Relaxed structures: FeVO4

One point defect at a time was put into FeVO4: Fe-on-V antisite; V-on-Fe antisite. The perfect cell has 24 atoms. Its lattice was held, and the atoms relaxed.

A neutral Fe-on-V antisite in FeVO4 (I-4m2), 24-atom cell, spin-polarized, relaxed in PBEsol:
{"group": "Fmm2", "cell": {"a": 11.518, "b": 11.518, "c": 16.362}, "sites": [["Fe", "4a", 0, 0, 0.3742], ["Fe", "8c", 0, 0.2488, 0.2511], ["Fe", "8d", 0.2455, 0, 0.4981], ["O", "8c", 0, 0.1216, 0.8147], ["O", "8c", 0, 0.1244, 0.3176], ["O", "8d", 0.1207, 0, 0.9361], ["O", "8d", 0.1243, 0, 0.432], ["O", "16e", 0.1287, 0.245, 0.186], ["O", "16e", 0.2448, 0.1293, 0.5644], ["V", "4a", 0, 0, 0.8758], ["V", "8b", 0.25, 0.25, 0.1248]]}

A neutral Fe-on-V antisite in FeVO4 (I-4m2), 24-atom cell, spin-polarized, relaxed in r2SCAN:
{"group": "Fmm2", "cell": {"a": 11.57, "b": 11.57, "c": 16.391}, "sites": [["Fe", "4a", 0, 0, 0.8749], ["Fe", "8c", 0, 0.2484, 0.7508], ["Fe", "8d", 0.2476, 0, 0.9984], ["O", "8c", 0, 0.1211, 0.3146], ["O", "8c", 0, 0.1225, 0.818], ["O", "8d", 0.1192, 0, 0.4356], ["O", "8d", 0.1251, 0, 0.931], ["O", "16e", 0.1294, 0.2452, 0.6858], ["O", "16e", 0.2453, 0.1301, 0.065], ["V", "4a", 0, 0, 0.375], ["V", "8b", 0.25, 0.25, 0.125]]}

A neutral V-on-Fe antisite in FeVO4 (I-4m2), 24-atom cell, spin-polarized, relaxed in PBEsol:
{"group": "I-42m", "cell": {"a": 8.144, "c": 16.362}, "sites": [["Fe", "2b", 0, 0, 0.5], ["Fe", "4d", 0, 0.5, 0.25], ["O", "8i", 0.1219, 0.1219, 0.9396], ["O", "8i", 0.1322, 0.1322, 0.4364], ["O", "16j", 0.1268, 0.367, 0.816], ["V", "2a", 0, 0, 0], ["V", "8i", 0.2495, 0.2495, 0.8753]]}

A neutral V-on-Fe antisite in FeVO4 (I-4m2), 24-atom cell, spin-polarized, relaxed in r2SCAN:
{"group": "I-42m", "cell": {"a": 8.181, "c": 16.391}, "sites": [["Fe", "2b", 0, 0, 0.5], ["Fe", "4d", 0, 0.5, 0.25], ["O", "8i", 0.122, 0.122, 0.9378], ["O", "8i", 0.1349, 0.1349, 0.4365], ["O", "16j", 0.1271, 0.367, 0.8159], ["V", "2a", 0, 0, 0], ["V", "8i", 0.2484, 0.2484, 0.8754]]}
